Relaxed structures: HgTe

Films of HgTe with (10-10) faces were cut to different thicknesses. Each has the bulk's composition, and bare surfaces. The in-plane lattice was held at the bulk's, and all atoms relaxed.

The (10-10) surface of HgTe (P3121), 6.5 Å film, relaxed in PBEsol (VASP):
10
Lattice="4.5185 0 0 0 10.1667 0 0 0 18.0627" pbc="T T F"
Te 1.162 1.822 6.867
Te 3.528 4.955 6.867
Hg 3.343 0.42 7.664
Hg 1.347 6.358 7.665
Hg 0.085 3.389 9.031
Te 0.086 8.472 9.031
Hg 1.347 0.42 10.397
Hg 3.343 6.358 10.398
Te 3.528 1.822 11.196
Te 1.162 4.955 11.196

The (10-10) surface of HgTe (P3121), 10.4 Å film, relaxed in PBEsol (VASP):
16
Lattice="4.5185 0 0 0 10.1667 0 0 0 21.9719" pbc="T T F"
Te 1.184 1.85 6.788
Te 3.467 5.053 6.864
Hg 3.402 0.427 7.494
Hg 1.327 6.445 7.781
Hg 4.294 3.334 8.901
Te 4.373 8.432 9.046
Hg 1.459 0.057 10.383
Te 1.257 5.045 10.881
Te 3.516 1.733 11.091
Hg 3.718 6.721 11.589
Te 2.113 8.513 12.926
Hg 2.035 3.444 13.071
Hg 3.586 0.333 14.191
Hg 1.143 6.35 14.477
Te 1.208 1.725 15.108
Te 3.443 4.927 15.183

The (10-10) surface of HgTe (P3121), 14.3 Å film, relaxed in PBEsol (VASP):
22
Lattice="4.5185 0 0 0 10.1667 0 0 0 25.8811" pbc="T T F"
Te 1.18 1.843 6.781
Te 3.439 5.041 6.839
Hg 3.401 0.429 7.487
Hg 1.293 6.439 7.749
Hg 4.198 3.32 8.887
Te 4.379 8.432 9.049
Hg 1.5 10.161 10.433
Te 1.235 5.095 10.84
Te 3.536 1.732 11.088
Hg 3.702 6.733 11.607
Hg 1.804 3.389 12.941
Te 2.065 8.472 12.941
Hg 3.702 0.045 14.274
Te 3.536 5.045 14.793
Te 1.235 1.683 15.041
Hg 1.5 6.783 15.448
Te 4.379 8.512 16.833
Hg 4.198 3.458 16.994
Hg 1.293 0.339 18.132
Hg 3.401 6.349 18.394
Te 3.439 1.736 19.042
Te 1.18 4.935 19.1
